Crystal record: Ti4CoNi3Ge4 (I-42m)

Ti4CoNi3Ge4 was built from ZrCoGe (P4/nmm) by replacing 75% of the Co by Ni in an ordered pattern, then replacing Zr by Ti.

We optimised the atoms and lattice with plane-wave r2SCAN in VASP, keeping the symmetry. For comparison we relaxed it with the machine-learned potential PET-OMat-S.

Computing times, on virtual CPUs of a shared Intel Xeon server
Method | k-points | One run
r2SCAN (VASP) | 6×6×6 | not given
r2SCAN (GPAW) | 6×6×6 | 8.2 min on 8 CPUs
PET-OMat-S | n/a | under 1 s on 1 CPU
One run is the wall time to compute the 12-atom cell from scratch, at fixed geometry with those k-points, plus any analysis of its bands, orbitals and charges, which differs between methods.

The properties listed below are for a state with no moment on Co or Ni. The density of states is a broadened average over interpolated bands, and can be 20% or more from the value at the Fermi level itself.

data_Ti4CoNi3Ge4
_symmetry_space_group_name_H-M 'I-42m'
_symmetry_Int_Tables_number 121
_cell_length_a 5.173
_cell_length_b 5.173
_cell_length_c 12.454
_cell_angle_alpha 90
_cell_angle_beta 90
_cell_angle_gamma 90
loop_
_atom_site_label
_atom_site_fract_x
_atom_site_fract_y
_atom_site_fract_z
Ni1 0 0 0
Co1 0 0 0.5
Ni2 0 0.5 0
Ge1 0.2497 0.2497 0.1265
Ti1 0.2476 0.2476 0.3378

At 0 K, PET-OMat-S finds no imaginary vibration in a supercell of 48 atoms.

Property | Method and value
Formation energy (eV/atom) | r2SCAN gives −0.634, PET-OMat-S gives −0.593
Volume per atom (Å³) | r2SCAN gives 13.89, PET-OMat-S gives 14.17
Bulk modulus (GPa) | PET-OMat-S gives 145
Density of states within 0.4 eV of E_F (states/eV per atom) | r2SCAN gives 0.59

It has no band gap in r2SCAN, and the states at the Fermi level are mainly Ni d and Ti d.